Relaxed structures: YTaO4

In YTaO4, one Y atom in 4 was replaced by La or Hf. All runs used one cell of 24 atoms, in which the atoms and the lattice relaxed.

La substituting for Y in YTaO4 (P21), 1 in 4, relaxed in PBEsol (Quantum ESPRESSO):
24
Lattice="4.4256 -0.0105 5.4485 -5.1592 5.1759 -0.1594 -5.1787 -5.1947 -0.1235" pbc="T T T"
Y -6.605 -2.536 0.004
La -6.515 2.539 -0.05
O -4.585 -3.173 0.437
O -4.336 2.099 0.364
O -2.94 -1.334 1.389
O -7.789 1.078 1.353
O -2.869 3.852 1.355
O -2.419 1.119 1.499
O -5.722 -1.677 2.248
Ta -4.014 2.323 2.302
Ta -4.104 -2.883 2.358
O -0.509 -1.623 2.354
O -5.421 0.959 2.632
Ta -7.017 -0.253 2.689
Ta -1.872 -0.299 2.85
O -0.233 0.964 3.052
O -3.395 -1.49 3.713
O -3.407 3.708 3.651
O -3.008 -3.942 3.833
O -3.132 1.166 3.752
O -1.365 4.688 4.72
O -1.38 -0.516 4.799
Y -4.52 -0.002 5.066
Y 0.711 0.035 5.174

Hf substituting for Y in YTaO4 (P21), 1 in 4, relaxed in PBEsol (Quantum ESPRESSO):
24
Lattice="4.3046 0.009 5.2528 -5.1365 5.1963 -0.041 -5.1152 -5.1755 -0.0752" pbc="T T T"
Y -6.559 -2.49 0.109
Hf -6.594 2.751 0.14
O -4.534 -3.158 0.414
O -4.723 2.033 0.435
O -2.864 -1.34 1.275
O -7.511 1.221 1.373
O -2.956 3.88 1.386
O -2.613 1.165 1.491
O -5.702 -1.661 2.22
O -0.619 -1.695 2.246
Ta -4.066 -2.83 2.299
Ta -4.1 2.357 2.364
Ta -6.979 -0.241 2.755
Ta -1.854 -0.237 2.806
O -5.327 0.915 2.903
O -0.226 0.901 2.852
O -3.446 -1.414 3.625
O -3.451 3.735 3.738
O -3.002 -3.914 3.762
O -2.931 1.379 3.877
O -1.401 -0.579 4.676
O -1.397 4.532 4.744
Y -4.477 0.132 4.974
Y 0.577 0.132 5.016
